Relaxed structures: Ti

One point defect at a time was put into pure Ti: Ti vacancy (14-fold site); Ti vacancy (11-fold site); O interstitial. The perfect cell has 36 atoms. Its lattice was held, and the atoms relaxed.

A neutral Ti vacancy (14-fold site) in Ti (P6/mmm), 36-atom cell, relaxed in PBEsol (Quantum ESPRESSO):
{"group": "P6/mmm", "cell": {"a": 9.028, "c": 8.401}, "sites": [["Ti", "2d", "1/3", "2/3", 0.5], ["Ti", "2e", 0, 0, 0.3324], ["Ti", "3f", 0, 0.5, 0], ["Ti", "4h", "1/3", "2/3", 0.1678], ["Ti", "6i", 0, 0.5, 0.3329], ["Ti", "6m", 0.166, 0.332, 0.5], ["Ti", "12o", 0.167, 0.334, 0.1678]]}

A neutral O interstitial in Ti (P6/mmm), 36-atom cell, relaxed in PBEsol (Quantum ESPRESSO):
{"group": "Amm2", "cell": {"a": 8.401, "b": 15.638, "c": 9.028}, "sites": [["O", "2a", 0, 0, 0.7509], ["Ti", "2a", 0, 0, 0.5144], ["Ti", "2a", 0, 0, 0.9875], ["Ti", "4c", 0.3342, 0, 0.501], ["Ti", "4c", 0.3342, 0, 0.0009], ["Ti", "4d", 0, 0.2468, 0.2509], ["Ti", "4e", 0.5, 0.0824, 0.251], ["Ti", "4e", 0.5, 0.0851, 0.751], ["Ti", "4e", 0.5, 0.1667, 0.5034], ["Ti", "4e", 0.5, 0.1668, 0.9986], ["Ti", "8f", 0.1646, 0.0819, 0.251], ["Ti", "8f", 0.1671, 0.1658, 0.5001], ["Ti", "8f", 0.1671, 0.1658, 0.0018], ["Ti", "8f", 0.1719, 0.0903, 0.7509], ["Ti", "8f", 0.3341, 0.2469, 0.2509]]}
